Relaxed structures: Nb3Te4

In Nb3Te4, every Nb atom was replaced by V, Ta or W. Each began in the structure of Nb3Te4, and the atoms and the lattice relaxed within its symmetry.

Nb3Te4 (P63/m), relaxed in vdW-DF-cx (VASP):
{"group": "P6_3/m", "cell": {"a": 10.666, "c": 3.607}, "sites": [["Nb", "6h", 0.1025, 0.4891, 0.25], ["Te", "2d", "1/3", "2/3", 0.75], ["Te", "6h", 0.0661, 0.7306, 0.25]]}

Nb3Te4 (P63/m), relaxed in vdW-DF3-opt2 (Quantum ESPRESSO):
{"group": "P6_3/m", "cell": {"a": 10.714, "c": 3.644}, "sites": [["Nb", "6h", 0.1019, 0.489, 0.25], ["Te", "2d", "1/3", "2/3", 0.75], ["Te", "6h", 0.0651, 0.7307, 0.25]]}

V3Te4 (P63/m), relaxed in vdW-DF3-opt2 (Quantum ESPRESSO):
{"group": "P6_3/m", "cell": {"a": 10.233, "c": 3.542}, "sites": [["Te", "2d", "1/3", "2/3", 0.75], ["Te", "6h", 0.0621, 0.7277, 0.25], ["V", "6h", 0.1016, 0.4899, 0.25]]}

V3Te4 (P63/m), relaxed in r2SCAN+SOC (our DFT code):
{"group": "P6_3/m", "cell": {"a": 10.328, "c": 3.558}, "sites": [["Te", "2d", "1/3", "2/3", 0.75], ["Te", "6h", 0.0603, 0.7224, 0.25], ["V", "6h", 0.1007, 0.4897, 0.25]]}

V3Te4 (P63/m), relaxed in HSE06 (our DFT code):
{"group": "P6_3/m", "cell": {"a": 10.242, "c": 3.52}, "sites": [["Te", "2d", "1/3", "2/3", 0.75], ["Te", "6h", 0.0607, 0.7239, 0.25], ["V", "6h", 0.098, 0.4892, 0.25]]}

Ta3Te4 (P63/m), relaxed in vdW-DF3-opt2 (Quantum ESPRESSO):
{"group": "P6_3/m", "cell": {"a": 10.72, "c": 3.611}, "sites": [["Ta", "6h", 0.0981, 0.4884, 0.25], ["Te", "2d", "1/3", "2/3", 0.75], ["Te", "6h", 0.0679, 0.7348, 0.25]]}

Ta3Te4 (P63/m), relaxed in r2SCAN+SOC (our DFT code):
{"group": "P6_3/m", "cell": {"a": 10.781, "c": 3.635}, "sites": [["Ta", "6h", 0.0973, 0.4878, 0.25], ["Te", "2d", "1/3", "2/3", 0.75], ["Te", "6h", 0.0664, 0.7299, 0.25]]}

Ta3Te4 (P63/m), relaxed in HSE06 (our DFT code):
{"group": "P6_3/m", "cell": {"a": 10.716, "c": 3.619}, "sites": [["Ta", "6h", 0.0975, 0.4871, 0.25], ["Te", "2d", "1/3", "2/3", 0.75], ["Te", "6h", 0.0672, 0.7303, 0.25]]}

W3Te4 (P63/m), relaxed in vdW-DF-cx (VASP):
{"group": "P6_3/m", "cell": {"a": 10.44, "c": 3.486}, "sites": [["Te", "2d", "1/3", "2/3", 0.75], ["Te", "6h", 0.0657, 0.7431, 0.25], ["W", "6h", 0.0894, 0.4861, 0.25]]}

W3Te4 (P63/m), relaxed in vdW-DF3-opt2 (Quantum ESPRESSO):
{"group": "P6_3/m", "cell": {"a": 10.498, "c": 3.512}, "sites": [["Te", "2d", "1/3", "2/3", 0.75], ["Te", "6h", 0.0659, 0.7439, 0.25], ["W", "6h", 0.0879, 0.4857, 0.25]]}

W3Te4 (P63/m), relaxed in r2SCAN+SOC (our DFT code):
{"group": "P6_3/m", "cell": {"a": 10.593, "c": 3.535}, "sites": [["Te", "2d", "1/3", "2/3", 0.75], ["Te", "6h", 0.0634, 0.7359, 0.25], ["W", "6h", 0.0875, 0.4866, 0.25]]}

W3Te4 (P63/m), held on the lattice of Nb3Te4, relaxed in r2SCAN (our DFT code):
{"group": "P6_3/m", "cell": {"a": 10.805, "c": 3.667}, "sites": [["Te", "2d", "1/3", "2/3", 0.75], ["Te", "6h", 0.0627, 0.7284, 0.25], ["W", "6h", 0.0832, 0.4863, 0.25]]}

W3Te4 (P63/m), held on the lattice of Nb3Te4, relaxed in PBEsol (our DFT code):
{"group": "P6_3/m", "cell": {"a": 10.658, "c": 3.594}, "sites": [["Te", "2d", "1/3", "2/3", 0.75], ["Te", "6h", 0.066, 0.7332, 0.25], ["W", "6h", 0.0863, 0.4862, 0.25]]}

W3Te4 (P63/m), held on the lattice of Nb3Te4, relaxed in vdW-DF3-opt2 (Quantum ESPRESSO):
{"group": "P6_3/m", "cell": {"a": 10.713, "c": 3.644}, "sites": [["Te", "2d", "1/3", "2/3", 0.75], ["Te", "6h", 0.0663, 0.7366, 0.25], ["W", "6h", 0.0836, 0.4854, 0.25]]}

W3Te4 (P63/m), held on the lattice of Nb3Te4, relaxed in r2SCAN+SOC (our DFT code):
{"group": "P6_3/m", "cell": {"a": 10.807, "c": 3.666}, "sites": [["Te", "2d", "1/3", "2/3", 0.75], ["Te", "6h", 0.0628, 0.7287, 0.25], ["W", "6h", 0.0831, 0.4863, 0.25]]}

W3Te4 (P63/m), held on the lattice of Nb3Te4, relaxed in HSE06 (our DFT code):
{"group": "P6_3/m", "cell": {"a": 10.719, "c": 3.634}, "sites": [["Te", "2d", "1/3", "2/3", 0.75], ["Te", "6h", 0.0642, 0.7297, 0.25], ["W", "6h", 0.0844, 0.4861, 0.25]]}
